TiAsCl (Pmmn)

TiAsCl was derived from TiNCl (Pmmn) by replacing N by As.

Method
Our DFT code relaxed the cell in r2SCAN+D3(BJ), with our DFT code's soft PAW datasets, plane waves to 500 eV, Gaussian smearing of 0.1 eV. That geometry also served for LDA (GPAW). A copy was also relaxed with rVV10 (our DFT code).

Computing times, on virtual CPUs of a shared Intel Xeon (Granite Rapids) server
Method | k-points | One run
r2SCAN+D3(BJ) (our DFT code) | 10×8×4 | 2.6 min on 1 CPU
r2SCAN+D3(BJ) (VASP) | 10×8×4 | not given
rVV10 (our DFT code) | 10×8×4 | 76 s on 1 CPU
LDA (GPAW) | 10×8×4 | not given
r2SCAN+rVV10 (VASP) | 10×8×4 | not given
HSE06 (our DFT code) | 6×5×3 | 2.7 min on 2 CPUs
One run is the wall time to compute the 6-atom cell from scratch, at fixed geometry with those k-points, plus any analysis of its bands, orbitals and charges, which differs between methods.

The cell's proportions changed by 38% as it relaxed. The density of states is a broadened average over interpolated bands, and can be 20% or more from the value at the Fermi level itself.

Structure
The crystal is orthorhombic (Pmmn). Its primitive cell in POSCAR format:
TiAsCl
1.0
3.4901 0 0
0 5.0482 0
0 0 7.2347
As Cl Ti
2 2 2
Direct
0 0 0.8657
0.5 0.5 0.1343
0.5 0.5 0.6393
0 0 0.3607
0.5 0 0.1245
0 0.5 0.8755

Properties
Property | Method and value
Formation energy (eV/atom) | r2SCAN+D3(BJ) gives −1.200, rVV10 gives −1.056
Volume per atom (Å³) | r2SCAN+D3(BJ) gives 21.24, rVV10 gives 21.73
Bulk modulus (GPa) | rVV10 gives 38
Density of states at E_F (states/eV per atom) | r2SCAN+D3(BJ) gives 0.23, rVV10 gives 0.34, LDA gives 0.35
Shear modulus (GPa) | rVV10 gives 21
Highest phonon at Γ (cm⁻¹) | r2SCAN+D3(BJ) gives 316, rVV10 gives 289

It has no band gap in r2SCAN+D3(BJ), and the states at the Fermi level are mainly Ti d. Local-orbital LDA in the program CP2K disagrees on the volume per atom, giving 19.59 Å³.

Stability
At 0 K, r2SCAN+D3(BJ) finds no imaginary vibration at the zone centre.